Relaxed structures: TaNb2Mo3

In TaNb2Mo3, one Mo atom in 12 (next to 4 Mo and 4 Nb) was replaced by Mn or Hf. All runs used one cell of 24 atoms, in which the atoms and the lattice relaxed.

Mn substituting for Mo (next to 4 Mo and 4 Nb) in TaNb2Mo3 (Cmmm), 1 in 12, relaxed in r2SCAN:
{"group": "Fmmm", "cell": {"a": 6.416, "b": 9.224, "c": 26.741}, "sites": [["Mn", "4a", 0, 0, 0], ["Mo", "4b", 0, 0, 0.5], ["Mo", "8e", 0.25, 0.25, 0], ["Mo", "8i", 0, 0, 0.1662], ["Mo", "8i", 0, 0, 0.3337], ["Mo", "16j", 0.25, 0.25, 0.1662], ["Nb", "16m", 0, 0.2494, 0.0824], ["Nb", "16n", 0.2474, 0, 0.0814], ["Ta", "8c", 0, 0.25, 0.25], ["Ta", "8d", 0.25, 0, 0.25]]}

Mn substituting for Mo (next to 4 Mo and 4 Nb) in TaNb2Mo3 (Cmmm), 1 in 12, relaxed in PBEsol:
{"group": "Fmmm", "cell": {"a": 6.373, "b": 9.111, "c": 26.655}, "sites": [["Mn", "4a", 0, 0, 0], ["Mo", "4b", 0, 0, 0.5], ["Mo", "8e", 0.25, 0.25, 0], ["Mo", "8i", 0, 0, 0.166], ["Mo", "8i", 0, 0, 0.3339], ["Mo", "16j", 0.25, 0.25, 0.166], ["Nb", "16m", 0, 0.2494, 0.0823], ["Nb", "16n", 0.2477, 0, 0.0815], ["Ta", "8c", 0, 0.25, 0.25], ["Ta", "8d", 0.25, 0, 0.25]]}

Mn substituting for Mo (next to 4 Mo and 4 Nb) in TaNb2Mo3 (Cmmm), 1 in 12, relaxed in r2SCAN+rVV10:
{"group": "Fmmm", "cell": {"a": 6.4, "b": 9.191, "c": 26.696}, "sites": [["Mn", "4a", 0, 0, 0], ["Mo", "4b", 0, 0, 0.5], ["Mo", "8e", 0.25, 0.25, 0], ["Mo", "8i", 0, 0, 0.1662], ["Mo", "8i", 0, 0, 0.3337], ["Mo", "16j", 0.25, 0.25, 0.1662], ["Nb", "16m", 0, 0.2494, 0.0824], ["Nb", "16n", 0.2474, 0, 0.0814], ["Ta", "8c", 0, 0.25, 0.25], ["Ta", "8d", 0.25, 0, 0.25]]}

Hf substituting for Mo (next to 4 Mo and 4 Nb) in TaNb2Mo3 (Cmmm), 1 in 12, relaxed in r2SCAN:
{"group": "Fmmm", "cell": {"a": 6.461, "b": 9.272, "c": 27.079}, "sites": [["Hf", "4a", 0, 0, 0], ["Mo", "4b", 0, 0, 0.5], ["Mo", "8e", 0.25, 0.25, 0], ["Mo", "8i", 0, 0, 0.1681], ["Mo", "8i", 0, 0, 0.3323], ["Mo", "16j", 0.25, 0.25, 0.1679], ["Nb", "16m", 0, 0.2489, 0.0842], ["Nb", "16n", 0.2442, 0, 0.4129], ["Ta", "8c", 0, 0.25, 0.25], ["Ta", "8d", 0.25, 0, 0.25]]}

Hf substituting for Mo (next to 4 Mo and 4 Nb) in TaNb2Mo3 (Cmmm), 1 in 12, relaxed in PBEsol:
{"group": "Fmmm", "cell": {"a": 6.416, "b": 9.18, "c": 26.916}, "sites": [["Hf", "4a", 0, 0, 0], ["Mo", "4b", 0, 0, 0.5], ["Mo", "8e", 0.25, 0.25, 0], ["Mo", "8i", 0, 0, 0.1678], ["Mo", "8i", 0, 0, 0.3326], ["Mo", "16j", 0.25, 0.25, 0.1677], ["Nb", "16m", 0, 0.2492, 0.0841], ["Nb", "16n", 0.2447, 0, 0.4134], ["Ta", "8c", 0, 0.25, 0.25], ["Ta", "8d", 0.25, 0, 0.25]]}

Hf substituting for Mo (next to 4 Mo and 4 Nb) in TaNb2Mo3 (Cmmm), 1 in 12, relaxed in r2SCAN+rVV10:
{"group": "Fmmm", "cell": {"a": 6.445, "b": 9.242, "c": 27.019}, "sites": [["Hf", "4a", 0, 0, 0], ["Mo", "4b", 0, 0, 0.5], ["Mo", "8e", 0.25, 0.25, 0], ["Mo", "8i", 0, 0, 0.1681], ["Mo", "8i", 0, 0, 0.3323], ["Mo", "16j", 0.25, 0.25, 0.1679], ["Nb", "16m", 0, 0.249, 0.0842], ["Nb", "16n", 0.2443, 0, 0.4131], ["Ta", "8c", 0, 0.25, 0.25], ["Ta", "8d", 0.25, 0, 0.25]]}
